Relaxed structures: SnSb2O6

A uniaxial stress strained SnSb2O6 along [11-20]. Positive strain is tensile. Indices refer to the conventional cell of the ordered crystal (R3). The atoms and the rest of the lattice relaxed, so that the only stress is the imposed one.

SnSb2O6 (R3), +0.5% uniaxial strain along [11-20], relaxed in PBE+D3(BJ):
9
Lattice="-2.8326 4.8595 0.005 -5.6629 0.0014 0.0085 2.8245 -1.6195 4.9077" pbc="T T T"
Sn -5.66 3.231 0.221
O -3.451 0.211 0.895
O -1.304 1.791 0.894
O -3.755 2.863 0.905
Sb -2.836 1.621 2.21
O -2.214 0.243 3.533
O -4.342 1.77 3.532
O -1.951 2.853 3.53
Sb -0.003 0.003 3.981

SnSb2O6 (R3), +1% uniaxial strain along [11-20], relaxed in PBE+D3(BJ):
9
Lattice="-2.8506 4.8408 0.0095 -5.6911 0.0059 0.017 2.8326 -1.6145 4.9034" pbc="T T T"
Sn -5.687 3.213 0.23
O -3.467 0.209 0.897
O -1.324 1.785 0.894
O -3.78 2.861 0.916
Sb -2.856 1.616 2.214
O -2.234 0.24 3.539
O -4.361 1.763 3.536
O -1.97 2.851 3.533
Sb -0.006 0.007 3.98

SnSb2O6 (R3), +1.5% uniaxial strain along [11-20], relaxed in PBE+D3(BJ):
9
Lattice="-2.8689 4.8217 0.0131 -5.7193 0.0109 0.027 2.8396 -1.6112 4.8992" pbc="T T T"
Sn -5.713 3.194 0.239
O -3.484 0.206 0.899
O -1.345 1.779 0.892
O -3.805 2.859 0.93
Sb -2.876 1.61 2.218
O -2.256 0.237 3.545
O -4.381 1.754 3.541
O -1.989 2.849 3.535
Sb -0.008 0.009 3.981

SnSb2O6 (R3), +1.5% uniaxial strain along [11-20], other dimensions held, relaxed in PBE+D3(BJ):
9
Lattice="-2.8596 4.8798 0 -5.7193 0 0 2.8596 -1.6266 4.9124" pbc="T T T"
Sn -5.713 3.239 0.211
O -3.462 0.208 0.89
O -1.331 1.814 0.886
O -3.804 2.856 0.898
Sb -2.861 1.626 2.206
O -2.218 0.258 3.53
O -4.367 1.758 3.528
O -1.987 2.872 3.523
Sb 0.005 0.008 3.987
